Relaxed structures: Mg3LaZr2

In Mg3LaZr2, every Mg atom was replaced by Ag or Cd. Each began in the structure of Mg3LaZr2, and the atoms and the lattice relaxed within its symmetry.

Mg3LaZr2 (P4/mmm), relaxed in r2SCAN (our DFT code):
{"group": "P4/mmm", "cell": {"a": 3.251, "c": 13.926}, "sites": [["La", "1a", 0, 0, 0], ["Mg", "1d", 0.5, 0.5, 0.5], ["Mg", "2h", 0.5, 0.5, 0.1918], ["Zr", "2g", 0, 0, 0.3466]]}

Mg3LaZr2 (P4/mmm), relaxed in rVV10 (VASP):
{"group": "P4/mmm", "cell": {"a": 3.316, "c": 13.444}, "sites": [["La", "1a", 0, 0, 0], ["Mg", "1d", 0.5, 0.5, 0.5], ["Mg", "2h", 0.5, 0.5, 0.1931], ["Zr", "2g", 0, 0, 0.3478]]}

Mg3LaZr2 (P4/mmm), relaxed in BEEF-vdW (VASP):
{"group": "P4/mmm", "cell": {"a": 3.279, "c": 13.773}, "sites": [["La", "1a", 0, 0, 0], ["Mg", "1d", 0.5, 0.5, 0.5], ["Mg", "2h", 0.5, 0.5, 0.1924], ["Zr", "2g", 0, 0, 0.3475]]}

Ag3LaZr2 (P4/mmm), unstable to distortion according to a learned potential, relaxed in r2SCAN (our DFT code):
{"group": "P4/mmm", "cell": {"a": 3.599, "c": 10.374}, "sites": [["Ag", "1d", 0.5, 0.5, 0.5], ["Ag", "2h", 0.5, 0.5, 0.2078], ["La", "1a", 0, 0, 0], ["Zr", "2g", 0, 0, 0.3493]]}

Ag3LaZr2 (P4/mmm), unstable to distortion according to a learned potential, relaxed in PBEsol (our DFT code):
{"group": "P4/mmm", "cell": {"a": 3.54, "c": 10.328}, "sites": [["Ag", "1d", 0.5, 0.5, 0.5], ["Ag", "2h", 0.5, 0.5, 0.206], ["La", "1a", 0, 0, 0], ["Zr", "2g", 0, 0, 0.3484]]}

Ag3LaZr2 (P4/mmm), unstable to distortion according to a learned potential, relaxed in BEEF-vdW (VASP):
{"group": "P4/mmm", "cell": {"a": 3.605, "c": 10.648}, "sites": [["Ag", "1d", 0.5, 0.5, 0.5], ["Ag", "2h", 0.5, 0.5, 0.2034], ["La", "1a", 0, 0, 0], ["Zr", "2g", 0, 0, 0.35]]}

Cd3LaZr2 (P4/mmm), relaxed in PBEsol (our DFT code):
{"group": "P4/mmm", "cell": {"a": 3.161, "c": 13.464}, "sites": [["Cd", "1d", 0.5, 0.5, 0.5], ["Cd", "2h", 0.5, 0.5, 0.1876], ["La", "1a", 0, 0, 0], ["Zr", "2g", 0, 0, 0.343]]}

Cd3LaZr2 (P4/mmm), relaxed in rVV10 (VASP):
{"group": "P4/mmm", "cell": {"a": 3.292, "c": 13.417}, "sites": [["Cd", "1d", 0.5, 0.5, 0.5], ["Cd", "2h", 0.5, 0.5, 0.1897], ["La", "1a", 0, 0, 0], ["Zr", "2g", 0, 0, 0.3448]]}

Cd3LaZr2 (P4/mmm), relaxed in BEEF-vdW (VASP):
{"group": "P4/mmm", "cell": {"a": 3.27, "c": 13.56}, "sites": [["Cd", "1d", 0.5, 0.5, 0.5], ["Cd", "2h", 0.5, 0.5, 0.189], ["La", "1a", 0, 0, 0], ["Zr", "2g", 0, 0, 0.3445]]}

Cd3LaZr2 (P4/mmm), held on the lattice of Mg3LaZr2, relaxed in r2SCAN (our DFT code):
{"group": "P4/mmm", "cell": {"a": 3.252, "c": 13.918}, "sites": [["Cd", "1d", 0.5, 0.5, 0.5], ["Cd", "2h", 0.5, 0.5, 0.1901], ["La", "1a", 0, 0, 0], ["Zr", "2g", 0, 0, 0.3437]]}

Cd3LaZr2 (P4/mmm), held on the lattice of Mg3LaZr2, relaxed in PBEsol (our DFT code):
{"group": "P4/mmm", "cell": {"a": 3.165, "c": 14.086}, "sites": [["Cd", "1d", 0.5, 0.5, 0.5], ["Cd", "2h", 0.5, 0.5, 0.1883], ["La", "1a", 0, 0, 0], ["Zr", "2g", 0, 0, 0.3427]]}

Cd3LaZr2 (P4/mmm), held on the lattice of Mg3LaZr2, relaxed in BEEF-vdW (VASP):
{"group": "P4/mmm", "cell": {"a": 3.279, "c": 13.775}, "sites": [["Cd", "1d", 0.5, 0.5, 0.5], ["Cd", "2h", 0.5, 0.5, 0.1891], ["La", "1a", 0, 0, 0], ["Zr", "2g", 0, 0, 0.3443]]}
